Relaxed structures: YCuO2

In YCuO2, one Cu atom in 8 was replaced by Li or Bi. All runs used one cell of 32 atoms, in which the atoms and the lattice relaxed.

Li substituting for Cu in YCuO2 (P63/mmc), 1 in 8, relaxed in r2SCAN:
{"group": "P-6m2", "cell": {"a": 7.05, "c": 11.365}, "sites": [["Cu", "1f", "2/3", "1/3", 0.5], ["Cu", "3j", 0.5007, 0.0014, 0], ["Cu", "3k", 0.1686, 0.3372, 0.5], ["Li", "1a", 0, 0, 0], ["O", "2g", 0, 0, 0.1596], ["O", "2i", "2/3", "1/3", 0.3409], ["O", "6n", 0.168, 0.3361, 0.3409], ["O", "6n", 0.5005, 0.001, 0.1585], ["Y", "2h", "1/3", "2/3", 0.2489], ["Y", "6n", 0.3307, 0.1654, 0.2511]]}

Li substituting for Cu in YCuO2 (P63/mmc), 1 in 8, relaxed in PBEsol:
{"group": "P-6m2", "cell": {"a": 7.012, "c": 11.296}, "sites": [["Cu", "1f", "2/3", "1/3", 0.5], ["Cu", "3j", 0.5001, 0.0003, 0], ["Cu", "3k", 0.1679, 0.3358, 0.5], ["Li", "1a", 0, 0, 0], ["O", "2g", 0, 0, 0.1604], ["O", "2i", "2/3", "1/3", 0.3407], ["O", "6n", 0.1681, 0.3362, 0.3407], ["O", "6n", 0.5005, 0.0011, 0.1588], ["Y", "2h", "1/3", "2/3", 0.2487], ["Y", "6n", 0.3306, 0.1653, 0.2514]]}

Bi substituting for Cu in YCuO2 (P63/mmc), 1 in 8, spin-polarized, relaxed in r2SCAN:
{"group": "P-6m2", "cell": {"a": 7.042, "c": 11.635}, "sites": [["Bi", "1a", 0, 0, 0], ["Cu", "1f", "2/3", "1/3", 0.5], ["Cu", "3j", 0.5088, 0.0177, 0], ["Cu", "3k", 0.1814, 0.3628, 0.5], ["O", "2g", 0, 0, 0.1929], ["O", "2i", "2/3", "1/3", 0.3467], ["O", "6n", 0.1754, 0.3509, 0.3438], ["O", "6n", 0.5053, 0.0107, 0.1593], ["Y", "2h", "1/3", "2/3", 0.2392], ["Y", "6n", 0.3358, 0.1679, 0.2622]]}

Bi substituting for Cu in YCuO2 (P63/mmc), 1 in 8, spin-polarized, relaxed in PBEsol:
{"group": "P-6m2", "cell": {"a": 7.002, "c": 11.556}, "sites": [["Bi", "1a", 0, 0, 0], ["Cu", "1f", "2/3", "1/3", 0.5], ["Cu", "3j", 0.5097, 0.0195, 0], ["Cu", "3k", 0.1837, 0.3675, 0.5], ["O", "2g", 0, 0, 0.1936], ["O", "2i", "2/3", "1/3", 0.3465], ["O", "6n", 0.1759, 0.3519, 0.3434], ["O", "6n", 0.5059, 0.0118, 0.1596], ["Y", "2h", "1/3", "2/3", 0.2378], ["Y", "6n", 0.3359, 0.1679, 0.2626]]}
